Relaxed structures: Nb3B2

Films of Nb3B2 with (100) faces were cut to different thicknesses. Each has the bulk's composition, and bare surfaces. The in-plane lattice was held at the bulk's, and all atoms relaxed.

The (100) surface of Nb3B2 (P4/mbm), 6.2 Å film, relaxed in PBE (Quantum ESPRESSO):
10
Lattice="6.212 0 0 0 3.2977 0 0 0 18.3211" pbc="T T F"
Nb 4.025 1.649 6.696
B 2.551 0 7.16
Nb 0.049 0 7.471
B 3.808 0 8.388
Nb 1.99 1.649 8.776
Nb 5.096 1.649 9.545
B 0.702 0 9.933
Nb 3.155 0 10.85
B 5.657 0 11.162
Nb 0.919 1.649 11.625

The (100) surface of Nb3B2 (P4/mbm), 9.3 Å film, relaxed in PBE (Quantum ESPRESSO):
15
Lattice="6.212 0 0 0 3.2977 0 0 0 21.427" pbc="T T F"
Nb 4.089 1.649 6.681
B 2.6 0 7.153
Nb 0.076 0 7.486
B 3.896 0 8.347
Nb 1.976 1.649 8.745
Nb 5.139 1.649 9.604
B 0.644 0 10.04
Nb 3.106 0 10.713
B 5.568 0 11.387
Nb 1.073 1.649 11.823
Nb 4.236 1.649 12.682
B 2.316 0 13.08
Nb 6.136 0 13.941
B 3.612 0 14.273
Nb 2.122 1.649 14.746

The (100) surface of Nb3B2 (P4/mbm), 12.4 Å film, relaxed in PBE (Quantum ESPRESSO):
20
Lattice="6.212 0 0 0 3.2977 0 0 0 24.5328" pbc="T T F"
Nb 4.061 1.649 6.681
B 2.575 0 7.152
Nb 0.051 0 7.49
B 3.866 0 8.351
Nb 1.961 1.649 8.745
Nb 5.115 1.649 9.602
B 0.62 0 10.036
Nb 3.088 0 10.724
B 5.533 0 11.36
Nb 1.085 1.649 11.812
Nb 4.191 1.649 12.721
B 2.427 0 13.172
Nb 6.194 0 13.809
B 3.726 0 14.497
Nb 2.009 1.649 14.931
Nb 5.067 1.649 15.788
B 0.76 0 16.182
Nb 3.157 0 17.043
B 5.681 0 17.381
Nb 0.955 1.649 17.852
